Computed properties of BiGa2N3 (P3m1)

This crystal was built from InGa2N3 (P3m1; itself made from GaN by substitution) by replacing In by Bi.

Method
The geometry is from LDA (our DFT code, 420 eV cutoff) under symmetry constraints. Single-point runs followed with the hybrid HSE03 (our DFT code). Values from the machine-learned potential PET-OMat-S and r2SCAN (our DFT code) follow a separate relaxation.

Computing times, on virtual CPUs of a shared Intel Xeon (Granite Rapids) server
Method | k-points | One run
LDA (our DFT code) | 11×11×2 | 1.7 min on 1 CPU
r2SCAN (our DFT code) | 11×11×2 | 60 s on 1 CPU
HSE03 (our DFT code) | 6×6×1 | 3.7 min on 1 CPU
PET-OMat-S | n/a | under 1 s on 1 CPU
One run is the wall time to compute the 12-atom cell from scratch, at fixed geometry with those k-points, plus any analysis of its bands, orbitals and charges, which differs between methods.

A machine-learned potential finds that this structure, once disturbed, distorts and gains at least 36 meV per atom. Spin-orbit coupling is left out of the properties listed below, though the crystal holds Bi.

Properties
Property | LDA | HSE03 | PET-OMat-S | r2SCAN
Band gap (eV) | 0.03 | 0.19 | n/a | 0.06
Formation energy (eV/atom) | −0.185 | n/a | 0.017 | −0.033
Volume per atom (Å³) | 13.45 | n/a | 14.57 | 13.96
Highest TO phonon at Γ (cm⁻¹) | 682 | n/a | 655 | n/a

In VASP, LDA gives a formation energy of −0.228 eV/atom.

Stability
At 0 K, LDA finds it unstable, with imaginary vibration at the zone centre (down to 48i cm⁻¹).

Structure
The crystal is trigonal (P3m1). Its primitive cell in extended XYZ format, in Å:
12
Lattice="1.6273 -2.8186 0 1.6273 2.8186 0 0 0 17.5876" pbc="T T T"
N 1.627 0.94 4.261
N 1.627 -0.94 1.768
N 1.627 0.94 11.835
N 1.627 -0.94 8.033
N 1.627 0.94 16.84
N 1.627 -0.94 14.331
Ga 1.627 0.94 2.31
Ga 1.627 -0.94 12.356
Ga 1.627 0.94 14.866
Ga 1.627 -0.94 17.384
Bi 1.627 -0.94 5.486
Bi 1.627 0.94 9.248

Ga has 4 N at 1.95 to 1.98 Å; Bi has 4 N at 2.24 to 2.59 Å.